Computed properties of Hf2ZrTi2O10 (R3m)

The starting structure is that of HfO2 (Fm-3m), with 2/5 of the Hf replaced by Ti and 1/5 of the Hf replaced by Zr in one ordered arrangement.

How was it computed?
VASP relaxed the cell in PBEsol, with PBE PAW potentials (O, Ti_sv, Zr_sv, Hf_pv), a 520 eV cutoff, Gaussian smearing of 0.02 eV. A copy was also relaxed with the machine-learned potential PET-OMat-S.

Computing times, on virtual CPUs of a shared server
Method | k-points | One run
PBEsol (VASP) | 8×8×8 | 2.7 min on 6 CPUs
PET-OMat-S | n/a | under 1 s on 1 CPU
One run is the wall time to compute the 15-atom cell from scratch, at fixed geometry with those k-points, plus any analysis of its bands, orbitals and charges, which differs between methods.

A machine-learned potential finds that this structure, once disturbed, distorts and gains at least 144 meV per atom.

Where are the atoms?
The crystal is trigonal (R3m). Its primitive cell in POSCAR format:
Hf2ZrTi2O10
1.0
3.5189 0 0
-1.7595 -3.0475 0
0 2.0316 -14.0545
O Ti Zr Hf
10 2 1 2
Direct
0.0496 0.0992 0.1488
0.351 0.702 0.053
0.446 0.892 0.3379
0.7453 0.4907 0.236
0.8486 0.6972 0.5458
0.1475 0.2951 0.4426
0.2517 0.5034 0.7551
0.5503 0.1007 0.651
0.6553 0.3106 0.9659
0.9545 0.909 0.8635
0.0033 0.0066 0.0099
0.3974 0.7947 0.1921
0.6033 0.2066 0.8099
0.7966 0.5933 0.3899
0.1996 0.3991 0.5987

What does the calculation predict?
Property | PBEsol | PET-OMat-S
Band gap (eV) | 1.78 | n/a
Formation energy (eV/atom) | −3.306 | n/a
Volume per atom (Å³) | 10.05 | 10.37
Harmonic-mean hole mass (m_e) | 0.77 | n/a

In PBEsol the gap is nearly direct; the valence edge is mainly O p; the conduction edge is mainly Ti d. mBJ in the program VASP has no result, as it failed a test of convergence.

What is known of its stability?
At 0 K, PET-OMat-S finds it unstable, with imaginary vibration at the zone centre (down to 140i cm⁻¹).